Mn2AuIn (P4/mmm)

This crystal was modelled from Mn2AuGa (P4/mmm; itself made from MnZn by substitution) by replacing Ga by In.

Method
VASP relaxed the cell in PBEsol, with PBE PAW potentials (Mn_pv, In_d, Au), a 500 eV cutoff, Gaussian smearing of 0.1 eV. A copy was also relaxed with the machine-learned potential MACE-MPA-0.

Computing times, on virtual CPUs of a shared server
Method | k-points | One run
PBEsol (VASP) | 12×12×4 | 2.7 min on 6 CPUs
MACE-MPA-0 | n/a | under 1 s on 1 CPU
One run is the wall time to compute the 8-atom cell from scratch, at fixed geometry with those k-points, plus any analysis of its bands, orbitals and charges, which differs between methods.

A machine-learned potential finds that this structure, once disturbed, distorts and gains at least 16 meV per atom. The density of states is a broadened average over interpolated bands, and can be 20% or more from the value at the Fermi level itself. The formation energy's elemental references include antiferromagnetic fcc Mn. Bulk Mn2AuIn was computed with one antiparallel order, which can lower its symmetry. At its relaxed geometry under PBEsol, the parallel order ends about 165 meV per magnetic atom higher, and no other order was tried.

Properties
Formation energy (eV/atom): PBEsol gives 0.095, MACE-MPA-0 gives 0.075
Volume per atom (Å³): PBEsol gives 16.20, MACE-MPA-0 gives 17.10
Density of states within 0.4 eV of E_F (states/eV per atom): PBEsol gives 0.57

It has no band gap in PBEsol, and the states at the Fermi level are mainly Mn d.

Stability
At 0 K, MACE-MPA-0 finds almost no stiffness against one strain. In PBEsol it is unstable against its elements.

Structure
The crystal is tetragonal (P4/mmm). Its 8-atom cell in POSCAR format:
Mn2AuIn
1.0
3.3394 0 0
0 3.3394 0
0 0 11.6242
Mn In Au
4 2 2
Direct
0 0 0.3652
0 0 0.1348
0 0 0.8652
0 0 0.6348
0.5 0.5 0
0.5 0.5 0.5
0.5 0.5 0.25
0.5 0.5 0.75